Tetragonal PbCdSe2 from first principles

The starting structure is that of PbSnTe2 (P4/mmm), with Sn replaced by Cd and Te replaced by Se.

How was it computed?
PBEsol: plane-wave DFT (Quantum ESPRESSO), gave the structure
PET-OMAD-S: machine-learned potential, relaxed for itself
LAK: meta-GGA DFT (VASP), relaxed for itself
rVV10: plane-wave DFT (VASP), relaxed for itself

Computing times, on virtual CPUs of a shared server
Method | k-points | One run
PBEsol (Quantum ESPRESSO) | 9×9×6 | 2.2 min on 1 CPU
rVV10 (VASP) | 9×9×6 | not given
LAK (VASP) | 9×9×6 | not given
PET-OMAD-S | n/a | under 1 s on 1 CPU
One run is the wall time to compute the 4-atom cell from scratch, at fixed geometry with those k-points, plus any analysis of its bands, orbitals and charges, which differs between methods.

A machine-learned potential finds that this structure, once disturbed, distorts and gains at least 26 meV per atom. The density of states is a broadened average over interpolated bands, and can be 20% or more from the value at the Fermi level itself. The Fermi velocity is from interpolated bands, which at times puts it 10 to 20% too low.

Where are the atoms?
Tetragonal, P4/mmm (No. 123), with a = 4.161 Å, c = 5.864 Å
Se 1b (0, 0, 1/2), 1c (1/2, 1/2, 0)
Cd 1d (1/2, 1/2, 1/2)
Pb 1a (0, 0, 0)

What does the calculation predict?
Property | Method and value
Formation energy (eV/atom) | PBEsol gives −0.452, PET-OMAD-S gives −0.449, LAK gives −0.627, rVV10 gives −0.480
Volume per atom (Å³) | PBEsol gives 25.39, PET-OMAD-S gives 25.50, LAK gives 27.99, rVV10 gives 27.55
Bulk modulus (GPa) | PET-OMAD-S gives 56
Density of states at E_F (states/eV per atom) | PBEsol gives 0.16, LAK gives 0.10, rVV10 gives 0.18
Shear modulus (GPa) | PET-OMAD-S gives 25
Debye temperature from elasticity (K) | PET-OMAD-S gives 204
Highest phonon at Γ (cm⁻¹) | PBEsol gives 128, PET-OMAD-S gives 122, rVV10 gives 119
Mean Fermi velocity (10⁵ m/s) | PBEsol gives 6.6, rVV10 gives 5.9

It has no band gap in PBEsol.

What is known of its stability?
At 0 K, PBEsol finds no imaginary vibration at the zone centre, though PET-OMAD-S finds it unstable, with imaginary vibration in a supercell of 32 atoms (down to 52i cm⁻¹).